Relaxed structures: BaMn2P2

Films of BaMn2P2 with (101) faces were cut to different thicknesses. Each has the bulk's composition, and bare surfaces. The in-plane lattice was held at the bulk's, and all atoms relaxed.

BaMn2P2 (I4/mmm), spin-polarized, relaxed in PBE (VASP):
{"group": "I4/mmm", "cell": {"a": 3.8, "c": 12.84}, "sites": [["Ba", "2a", 0, 0, 0], ["Mn", "4d", 0, 0.5, 0.25], ["P", "4e", 0, 0, 0.3477]]}

The (101) surface of BaMn2P2 (I4/mmm), 3.6 Å film, spin-polarized, relaxed in PBE (VASP):
5
Lattice="3.7996 0 0 -1.8998 6.695 0 0 0 15.5336" pbc="T T F"
P 1.9 1.157 6.561
Mn 0 2.304 6.895
Ba 1.9 5.617 7.767
Mn 1.9 2.235 8.639
P 0 3.382 8.973

The (101) surface of BaMn2P2 (I4/mmm), 7.3 Å film, spin-polarized, relaxed in PBE (VASP):
10
Lattice="3.7996 0 0 -1.8998 6.695 0 0 0 19.1769" pbc="T T F"
P 1.9 1.249 6.524
Mn 0 2.346 6.984
Ba 1.9 5.669 7.705
Mn 1.9 2.025 8.709
P 0 3.238 9.09
P 1.9 0.223 10.087
Mn 0 1.436 10.468
Ba 1.9 4.487 11.472
Mn 1.9 1.115 12.193
P 0 2.212 12.653

The (101) surface of BaMn2P2 (I4/mmm), 10.9 Å film, spin-polarized, relaxed in PBE (VASP):
15
Lattice="3.7996 0 0 -1.8998 6.695 0 0 0 22.8203" pbc="T T F"
P 1.9 1.219 6.526
Mn 0 2.314 6.973
Ba 1.9 5.668 7.737
Mn 1.9 2.015 8.706
P 0 3.224 9.057
P 1.9 0.255 10.127
Mn 0 1.453 10.505
Ba 1.9 4.539 11.41
Mn 1.9 0.93 12.315
P 0 2.128 12.693
P 0 5.854 13.763
Mn 0 0.368 14.115
Ba 1.9 3.409 15.084
Mn 1.9 0.068 15.848
P 0 1.163 16.294
